Relaxed structures: InGaY2N4

In InGaY2N4, one In atom in 4 was replaced by Zn or Cd. All runs used one cell of 32 atoms, in which the atoms and the lattice relaxed.

Zn substituting for In in InGaY2N4 (P-42m), 1 in 4, spin-polarized, relaxed in PBE (VASP):
{"group": "I-42m", "cell": {"a": 10.204, "c": 9.704}, "sites": [["Ga", "8i", 0.2484, 0.2484, 0.5005], ["In", "2b", 0, 0, 0.5], ["In", "4c", 0, 0.5, 0], ["N", "8i", 0.1315, 0.1315, 0.896], ["N", "8i", 0.1321, 0.1321, 0.3826], ["N", "16j", 0.1293, 0.3644, 0.6162], ["Y", "16j", 0.0001, 0.2473, 0.2425], ["Zn", "2a", 0, 0, 0]]}

Cd substituting for In in InGaY2N4 (P-42m), 1 in 4, spin-polarized, relaxed in PBE (VASP):
{"group": "I-42m", "cell": {"a": 10.255, "c": 9.774}, "sites": [["Cd", "2a", 0, 0, 0], ["Ga", "8i", 0.2464, 0.2464, 0.4993], ["In", "2b", 0, 0, 0.5], ["In", "4c", 0, 0.5, 0], ["N", "8i", 0.1304, 0.1304, 0.3833], ["N", "8i", 0.1407, 0.1407, 0.8851], ["N", "16j", 0.1301, 0.3654, 0.615], ["Y", "16j", 0.0003, 0.2493, 0.2459]]}
